Relaxed structures from a DFT study of interstitial Mg in BP (F-43m)

They can include metastable forms, forms that only their symmetry keeps from distorting, and reference structures, such as a clean host or a free molecule. Many lattices were held, and may come from another functional.

A supercell with the defect (32 B, 1 Mg and 32 P atoms, charge +2), relaxed in r2SCAN:
65
Lattice="0 9.0641 0 -9.0641 0 0 0 0 9.0641" pbc="T T T"
B -2.293 2.286 0.02
B -4.523 4.542 -0.001
B -0.02 4.56 0.02
B -6.778 6.771 0.02
B -2.276 6.789 -0.001
B -4.505 9.045 0.02
B -6.729 2.335 0.069
B -0.069 8.995 0.069
P -3.399 1.133 1.148
P -1.138 3.404 1.137
P -7.931 5.665 1.148
P -3.399 5.665 1.135
P -5.661 7.927 1.137
P -5.628 3.436 1.17
P -1.17 7.894 1.17
P -7.931 1.133 1.251
B -2.276 0.001 2.275
B -4.523 2.266 2.275
B -0.02 2.286 2.293
B -6.799 4.542 2.275
B -2.268 4.534 2.268
B -4.53 6.796 2.268
B 0 6.789 2.275
B -6.778 9.045 2.293
P -5.65 1.133 3.399
P -1.149 1.133 3.399
P -7.931 3.415 3.399
P -3.399 3.402 3.399
P -5.662 5.665 3.399
P -1.136 5.665 3.399
P -7.931 7.916 3.399
P -3.399 7.929 3.399
B -4.523 0.001 4.522
B -6.778 2.286 4.504
B -2.276 2.266 4.522
B -4.53 4.534 4.53
B 0 4.542 4.522
B -6.799 6.789 4.522
B -2.268 6.796 4.53
B -0.02 9.045 4.504
P -7.931 1.133 5.547
P -3.399 1.133 5.649
P -1.17 3.436 5.628
P -7.931 5.665 5.649
P -5.628 7.894 5.628
P -5.661 3.404 5.66
P -3.399 5.665 5.662
P -1.138 7.927 5.66
B -0.069 2.335 6.729
B -6.729 8.995 6.729
B -4.505 2.286 6.778
B -2.276 4.542 6.798
B -6.778 4.56 6.778
B -4.523 6.789 6.798
B -0.02 6.771 6.778
B -2.293 9.045 6.778
Mg -7.931 1.133 7.931
P -5.547 1.133 7.931
P -1.251 1.133 7.931
P -3.399 3.415 7.931
P -7.931 3.517 7.931
P -5.65 5.665 7.931
P -1.149 5.665 7.931
P -7.931 7.813 7.931
P -3.399 7.916 7.931

A supercell with the defect (108 B, 1 Mg and 108 P atoms, charge +2), relaxed in r2SCAN:
217
Lattice="0 13.5962 0 -13.5962 0 0 0 0 13.5962" pbc="T T T"
B -6.792 2.268 0.001
B -2.302 2.288 0.022
B -4.539 4.54 0.003
B -0.022 4.568 0.021
B -11.328 6.804 0.001
B -6.794 6.802 0
B -2.274 6.805 0.003
B -9.056 9.058 0.003
B -4.536 9.06 0
B -0.002 9.058 0.002
B -11.308 11.294 0.022
B -6.791 11.322 0.003
B -9.028 13.575 0.021
B -4.538 13.594 0.002
B -11.259 2.338 0.07
B -0.073 13.523 0.073
P -7.914 1.135 1.146
P -3.418 1.13 1.147
P -5.665 3.403 1.137
P -1.14 3.406 1.14
P -12.462 5.683 1.146
P -7.922 5.674 1.137
P -3.403 5.668 1.135
P -10.194 7.931 1.137
P -5.666 7.931 1.136
P -1.137 7.93 1.137
P -12.466 10.179 1.147
P -7.928 10.193 1.135
P -3.409 10.187 1.138
P -10.19 12.456 1.14
P -5.666 12.459 1.137
P -10.155 3.441 1.175
P -1.177 12.419 1.177
P -12.464 1.132 1.258
B -2.282 0.002 2.282
B -9.049 2.264 2.281
B -4.539 2.269 2.274
B -0.022 2.288 2.302
B -11.332 4.548 2.281
B -6.796 4.535 2.268
B -2.272 4.538 2.272
B -9.061 6.801 2.268
B -4.533 6.8 2.268
B -0.003 6.805 2.274
B -11.327 9.057 2.274
B -6.797 9.063 2.268
B -2.269 9.062 2.269
B -13.594 11.314 2.282
B -9.058 11.325 2.272
B -4.535 11.327 2.269
B -11.308 13.574 2.302
B -6.791 13.593 2.274
P -10.185 1.135 3.417
P -5.666 1.133 3.406
P -1.147 1.13 3.417
P -12.462 3.412 3.417
P -7.922 3.403 3.408
P -3.403 3.401 3.403
P -10.193 5.674 3.408
P -5.665 5.667 3.401
P -1.135 5.668 3.403
P -12.464 7.931 3.406
P -7.929 7.932 3.401
P -3.402 7.93 3.402
P -10.195 10.193 3.403
P -5.666 10.194 3.402
P -1.138 10.187 3.409
P -12.466 12.45 3.417
P -7.928 12.461 3.403
P -3.409 12.458 3.409
B -4.536 0 4.536
B -11.328 2.268 4.537
B -6.794 2.267 4.535
B -2.274 2.269 4.539
B -9.061 4.535 4.534
B -4.533 4.535 4.533
B -0.003 4.54 4.539
B -11.329 6.802 4.535
B -6.797 6.799 4.532
B -2.268 6.8 4.533
B -9.061 9.063 4.533
B -4.533 9.063 4.533
B 0 9.06 4.536
B -11.327 11.322 4.539
B -6.797 11.328 4.533
B -2.269 11.327 4.535
B -9.056 13.593 4.539
B -0.002 13.594 4.538
P -12.463 1.133 5.665
P -7.925 1.133 5.665
P -3.406 1.133 5.665
P -10.194 3.403 5.665
P -5.665 3.401 5.665
P -1.137 3.403 5.665
P -12.464 5.671 5.665
P -7.929 5.667 5.665
P -3.402 5.667 5.665
P -10.195 7.931 5.665
P -5.665 7.931 5.665
P -1.136 7.931 5.665
P -12.464 10.19 5.665
P -7.929 10.195 5.665
P -3.402 10.194 5.666
P -10.194 12.459 5.665
P -5.666 12.461 5.665
P -1.137 12.459 5.666
B -6.794 0 6.794
B -9.055 2.27 6.79
B -4.536 2.267 6.794
B -0.001 2.268 6.792
B -11.326 4.541 6.79
B -6.796 4.535 6.796
B -2.268 4.535 6.796
B -9.061 6.8 6.796
B -4.533 6.799 6.797
B 0 6.802 6.794
B -11.329 9.061 6.794
B -6.797 9.064 6.797
B -2.268 9.063 6.797
B -9.061 11.328 6.796
B -4.533 11.328 6.797
B -0.003 11.322 6.791
B -11.328 13.595 6.792
B -2.274 13.593 6.791
P -10.184 1.131 7.913
P -5.665 1.133 7.925
P -1.146 1.135 7.914
P -12.465 3.412 7.913
P -7.927 3.401 7.927
P -3.409 3.403 7.922
P -10.195 5.669 7.927
P -5.666 5.667 7.929
P -1.137 5.674 7.922
P -12.464 7.931 7.925
P -7.929 7.931 7.929
P -3.402 7.932 7.929
P -10.193 10.188 7.922
P -5.665 10.195 7.929
P -1.135 10.193 7.928
P -12.462 12.45 7.914
P -7.922 12.459 7.922
P -3.403 12.461 7.928
B -9.048 0.003 9.048
B -11.307 2.289 9.027
B -2.281 2.264 9.049
B -13.593 4.548 9.048
B -11.332 11.315 9.049
B -0.022 13.575 9.028
B -6.791 2.27 9.055
B -9.057 4.539 9.057
B -4.534 4.535 9.061
B -11.326 6.806 9.055
B -6.796 6.8 9.061
B -2.268 6.801 9.061
B -9.061 9.063 9.061
B -4.533 9.063 9.061
B -0.003 9.058 9.056
B -6.796 11.328 9.061
B -2.272 11.325 9.058
B -4.539 13.593 9.056
P -12.462 1.134 10.073
P -7.913 1.131 10.184
P -3.417 1.135 10.185
P -10.189 3.407 10.189
P -5.665 3.403 10.193
P -1.176 3.441 10.155
P -12.465 5.683 10.184
P -7.927 5.669 10.195
P -3.409 5.674 10.193
P -10.194 7.931 10.193
P -5.665 7.931 10.195
P -1.137 7.931 10.194
P -12.462 10.179 10.185
P -7.922 10.188 10.193
P -3.403 10.193 10.195
P -10.155 12.421 10.155
P -5.665 12.459 10.194
P -1.14 12.456 10.19
B -9.027 2.289 11.307
B -4.538 2.268 11.328
B -0.07 2.338 11.258
B -6.791 4.541 11.326
B -2.281 4.548 11.332
B -11.307 4.569 11.307
B -9.055 6.806 11.326
B -4.536 6.802 11.329
B -0.001 6.804 11.328
B -11.328 9.059 11.328
B -6.794 9.061 11.329
B -2.274 9.057 11.327
B -9.049 11.315 11.332
B -4.539 11.322 11.327
B -0.022 11.294 11.308
B -11.259 13.526 11.258
B -6.792 13.595 11.328
B -2.302 13.574 11.308
Mg -12.464 1.132 12.464
P -10.073 1.134 12.462
P -5.665 1.133 12.463
P -1.258 1.132 12.464
P -7.913 3.412 12.465
P -3.417 3.412 12.462
P -12.462 3.523 12.462
P -10.184 5.683 12.465
P -5.665 5.672 12.463
P -1.146 5.683 12.461
P -12.463 7.931 12.463
P -7.925 7.931 12.463
P -3.406 7.931 12.464
P -10.185 10.179 12.462
P -5.666 10.19 12.464
P -1.147 10.179 12.466
P -12.464 12.338 12.464
P -3.418 12.45 12.466
P -7.914 12.45 12.461
B -9.048 4.548 13.593
B -2.282 11.314 13.594

A supercell with the defect (32 B, 1 Mg and 32 P atoms, charge +2), relaxed in HSE06 with r2SCAN's correction to the forces for the k-mesh:
65
Lattice="0 9.0329 0 -9.0329 0 0 0 0 9.0329" pbc="T T T"
B -2.285 2.28 0.018
B -0.019 4.545 0.019
B -6.753 6.749 0.018
B -4.488 9.014 0.019
B -6.705 2.328 0.066
B -0.067 8.967 0.066
P -3.389 1.128 1.146
P -1.135 3.391 1.135
P -7.905 5.644 1.146
P -3.389 5.644 1.133
P -5.642 7.898 1.135
P -7.905 1.128 1.248
P -5.609 3.424 1.168
P -1.168 7.865 1.168
B -2.266 0.002 2.266
B -4.506 2.259 2.266
B -0.019 2.28 2.284
B -6.774 4.527 2.266
B -2.259 4.52 2.259
B -9.031 6.767 2.266
B -4.513 6.774 2.259
B -6.753 9.014 2.284
P -5.632 1.128 3.389
P -1.146 1.128 3.388
P -7.905 3.402 3.389
P -3.389 3.389 3.388
P -5.645 5.644 3.388
P -1.133 5.644 3.388
P -7.905 7.887 3.388
P -3.389 7.9 3.388
B -4.506 0.002 4.505
B -6.754 2.279 4.488
B -2.267 2.259 4.505
B -9.032 4.527 4.505
B -4.513 4.52 4.513
B -6.774 6.767 4.505
B -2.259 6.774 4.512
B -0.019 9.014 4.487
P -7.906 1.128 5.529
P -3.389 1.128 5.631
P -5.643 3.39 5.642
P -1.169 3.424 5.609
P -7.905 5.644 5.631
P -3.389 5.644 5.644
P -5.609 7.864 5.609
P -1.135 7.898 5.642
B -0.067 2.328 6.705
B -6.705 8.966 6.705
B -4.488 2.279 6.753
B -6.754 4.545 6.753
B -2.267 4.527 6.774
B -0.019 6.749 6.753
B -4.506 6.767 6.774
B -2.285 9.014 6.753
Mg -7.904 1.129 7.903
P -5.53 1.128 7.905
P -1.248 1.128 7.905
P -3.389 3.402 7.905
P -7.906 3.503 7.905
P -5.632 5.644 7.905
P -1.146 5.644 7.905
P -7.905 7.785 7.905
P -3.389 7.887 7.905
B -4.506 4.527 9.031
B -2.266 6.767 9.031

A supercell with the defect (32 B, 1 Mg and 32 P atoms, charge +2), relaxed in PBEsol with r2SCAN's correction to the forces for the k-mesh:
65
Lattice="0 9.0421 0 -9.0421 0 0 0 0 9.0421" pbc="T T T"
B -2.288 2.282 0.019
B -0.019 4.55 0.019
B -6.76 6.755 0.019
B -4.492 9.023 0.019
B -6.711 2.332 0.068
B -0.069 8.974 0.068
P -3.393 1.129 1.147
P -1.137 3.394 1.136
P -7.914 5.65 1.147
P -3.393 5.65 1.134
P -5.648 7.906 1.136
P -5.614 3.429 1.171
P -1.172 7.871 1.171
P -7.914 1.129 1.252
B -2.269 0.002 2.269
B -4.51 2.261 2.269
B -0.019 2.282 2.287
B -6.781 4.532 2.269
B -2.262 4.525 2.261
B -9.041 6.773 2.269
B -4.518 6.781 2.261
B -6.76 9.023 2.287
P -5.637 1.129 3.392
P -1.148 1.129 3.392
P -7.913 3.406 3.392
P -3.392 3.392 3.392
P -5.65 5.65 3.392
P -1.135 5.65 3.392
P -7.914 7.894 3.392
P -3.393 7.908 3.392
B -4.51 0.002 4.51
B -6.76 2.283 4.491
B -2.269 2.261 4.51
B -9.04 4.532 4.51
B -4.518 4.525 4.517
B -6.781 6.773 4.51
B -2.262 6.781 4.517
B -0.019 9.023 4.492
P -7.913 1.129 5.532
P -3.392 1.129 5.636
P -5.648 3.394 5.648
P -1.171 3.429 5.613
P -3.392 5.65 5.65
P -7.913 5.65 5.636
P -5.614 7.871 5.613
P -1.137 7.906 5.648
B -0.068 2.332 6.71
B -6.711 8.974 6.71
B -4.492 2.283 6.759
B -2.269 4.532 6.78
B -6.76 4.55 6.759
B -4.51 6.773 6.78
B -0.019 6.755 6.76
B -2.288 9.023 6.759
Mg -7.912 1.13 7.912
P -5.532 1.129 7.913
P -1.253 1.129 7.913
P -3.392 3.406 7.913
P -7.913 3.51 7.913
P -1.148 5.65 7.913
P -5.637 5.65 7.913
P -7.914 7.79 7.913
P -3.393 7.894 7.913
B -4.51 4.532 9.04
B -2.269 6.773 9.04
